Relaxed structures: ScZr9In2

In ScZr9In2, one In atom in 4 was replaced by Sn or Pb. All runs used one cell of 24 atoms, in which the atoms and the lattice relaxed.

ScZr9In2 (P4/mmm), relaxed in r2SCAN+rVV10:
{"group": "P4/mmm", "cell": {"a": 4.472, "c": 13.497}, "sites": [["In", "2g", 0, 0, 0.3348], ["Sc", "1a", 0, 0, 0], ["Zr", "1c", 0.5, 0.5, 0], ["Zr", "2e", 0, 0.5, 0.5], ["Zr", "2h", 0.5, 0.5, 0.3378], ["Zr", "4i", 0, 0.5, 0.1694]]}

ScZr9In2 (P4/mmm), relaxed in HSE06:
{"group": "P4/mmm", "cell": {"a": 4.487, "c": 13.531}, "sites": [["In", "2g", 0, 0, 0.3348], ["Sc", "1a", 0, 0, 0], ["Zr", "1c", 0.5, 0.5, 0], ["Zr", "2e", 0, 0.5, 0.5], ["Zr", "2h", 0.5, 0.5, 0.3386], ["Zr", "4i", 0, 0.5, 0.1696]]}

Sn substituting for In in ScZr9In2 (P4/mmm), 1 in 4, relaxed in r2SCAN:
{"group": "I4mm", "cell": {"a": 6.35, "c": 27.062}, "sites": [["In", "2a", 0, 0, 0.1676], ["In", "2a", 0, 0, 0.3327], ["In", "2a", 0, 0, 0.6669], ["Sc", "2a", 0, 0, 0.0001], ["Sc", "2a", 0, 0, 0.5001], ["Sn", "2a", 0, 0, 0.8325], ["Zr", "4b", 0, 0.5, 0], ["Zr", "4b", 0, 0.5, 0.169], ["Zr", "4b", 0, 0.5, 0.3312], ["Zr", "8c", 0.2491, 0.2491, 0.9151], ["Zr", "8c", 0.2493, 0.2493, 0.0846], ["Zr", "8c", 0.2495, 0.2495, 0.7502]]}

Sn substituting for In in ScZr9In2 (P4/mmm), 1 in 4, relaxed in PBEsol:
{"group": "I4mm", "cell": {"a": 6.262, "c": 26.69}, "sites": [["In", "2a", 0, 0, 0.1675], ["In", "2a", 0, 0, 0.3329], ["In", "2a", 0, 0, 0.6668], ["Sc", "2a", 0, 0, 0.0002], ["Sc", "2a", 0, 0, 0.5002], ["Sn", "2a", 0, 0, 0.8327], ["Zr", "4b", 0, 0.5, 0.1684], ["Zr", "4b", 0, 0.5, 0.3317], ["Zr", "4b", 0, 0.5, 0.4999], ["Zr", "8c", 0.2491, 0.2491, 0.9156], ["Zr", "8c", 0.2493, 0.2493, 0.0841], ["Zr", "8c", 0.2494, 0.2494, 0.7501]]}

Sn substituting for In in ScZr9In2 (P4/mmm), 1 in 4, relaxed in r2SCAN+rVV10:
{"group": "I4mm", "cell": {"a": 6.327, "c": 26.968}, "sites": [["In", "2a", 0, 0, 0.1677], ["In", "2a", 0, 0, 0.3327], ["In", "2a", 0, 0, 0.667], ["Sc", "2a", 0, 0, 0.0001], ["Sc", "2a", 0, 0, 0.5001], ["Sn", "2a", 0, 0, 0.8325], ["Zr", "4b", 0, 0.5, 0], ["Zr", "4b", 0, 0.5, 0.169], ["Zr", "4b", 0, 0.5, 0.3312], ["Zr", "8c", 0.2492, 0.2492, 0.9151], ["Zr", "8c", 0.2493, 0.2493, 0.0846], ["Zr", "8c", 0.2495, 0.2495, 0.7502]]}

Sn substituting for In in ScZr9In2 (P4/mmm), 1 in 4, relaxed in HSE06:
{"group": "I4mm", "cell": {"a": 6.349, "c": 27.009}, "sites": [["In", "2a", 0, 0, 0.1678], ["In", "2a", 0, 0, 0.3326], ["In", "2a", 0, 0, 0.6669], ["Sc", "2a", 0, 0, 0.0001], ["Sc", "2a", 0, 0, 0.5], ["Sn", "2a", 0, 0, 0.8325], ["Zr", "4b", 0, 0.5, 0.0002], ["Zr", "4b", 0, 0.5, 0.1694], ["Zr", "4b", 0, 0.5, 0.331], ["Zr", "8c", 0.2488, 0.2488, 0.0846], ["Zr", "8c", 0.2492, 0.2492, 0.9149], ["Zr", "8c", 0.2492, 0.2492, 0.7502]]}

Pb substituting for In in ScZr9In2 (P4/mmm), 1 in 4, relaxed in r2SCAN:
{"group": "I4mm", "cell": {"a": 6.357, "c": 27.119}, "sites": [["In", "2a", 0, 0, 0.1672], ["In", "2a", 0, 0, 0.3325], ["In", "2a", 0, 0, 0.6669], ["Pb", "2a", 0, 0, 0.8327], ["Sc", "2a", 0, 0, 0.0003], ["Sc", "2a", 0, 0, 0.5003], ["Zr", "4b", 0, 0.5, 0.0003], ["Zr", "4b", 0, 0.5, 0.1688], ["Zr", "4b", 0, 0.5, 0.331], ["Zr", "8c", 0.2487, 0.2487, 0.4158], ["Zr", "8c", 0.2491, 0.2491, 0.2495], ["Zr", "8c", 0.2498, 0.2498, 0.0847]]}

Pb substituting for In in ScZr9In2 (P4/mmm), 1 in 4, relaxed in PBEsol:
{"group": "I4mm", "cell": {"a": 6.27, "c": 26.75}, "sites": [["In", "2a", 0, 0, 0.1669], ["In", "2a", 0, 0, 0.3327], ["In", "2a", 0, 0, 0.6668], ["Pb", "2a", 0, 0, 0.8329], ["Sc", "2a", 0, 0, 0.0003], ["Sc", "2a", 0, 0, 0.5005], ["Zr", "4b", 0, 0.5, 0.0002], ["Zr", "4b", 0, 0.5, 0.1681], ["Zr", "4b", 0, 0.5, 0.3315], ["Zr", "8c", 0.2488, 0.2488, 0.4164], ["Zr", "8c", 0.249, 0.249, 0.2494], ["Zr", "8c", 0.2499, 0.2499, 0.0842]]}

Pb substituting for In in ScZr9In2 (P4/mmm), 1 in 4, relaxed in r2SCAN+rVV10:
{"group": "I4mm", "cell": {"a": 6.334, "c": 27.022}, "sites": [["In", "2a", 0, 0, 0.1672], ["In", "2a", 0, 0, 0.3325], ["In", "2a", 0, 0, 0.667], ["Pb", "2a", 0, 0, 0.8327], ["Sc", "2a", 0, 0, 0.0003], ["Sc", "2a", 0, 0, 0.5003], ["Zr", "4b", 0, 0.5, 0.0003], ["Zr", "4b", 0, 0.5, 0.1687], ["Zr", "4b", 0, 0.5, 0.3311], ["Zr", "8c", 0.2487, 0.2487, 0.4158], ["Zr", "8c", 0.2491, 0.2491, 0.2495], ["Zr", "8c", 0.2498, 0.2498, 0.0847]]}

Pb substituting for In in ScZr9In2 (P4/mmm), 1 in 4, relaxed in HSE06:
{"group": "I4mm", "cell": {"a": 6.356, "c": 27.062}, "sites": [["In", "2a", 0, 0, 0.1674], ["In", "2a", 0, 0, 0.3323], ["In", "2a", 0, 0, 0.6668], ["Pb", "2a", 0, 0, 0.8327], ["Sc", "2a", 0, 0, 0.0003], ["Sc", "2a", 0, 0, 0.5002], ["Zr", "4b", 0, 0.5, 0.0004], ["Zr", "4b", 0, 0.5, 0.1692], ["Zr", "4b", 0, 0.5, 0.3308], ["Zr", "8c", 0.2485, 0.2485, 0.4156], ["Zr", "8c", 0.249, 0.249, 0.0847], ["Zr", "8c", 0.2496, 0.2496, 0.2496]]}
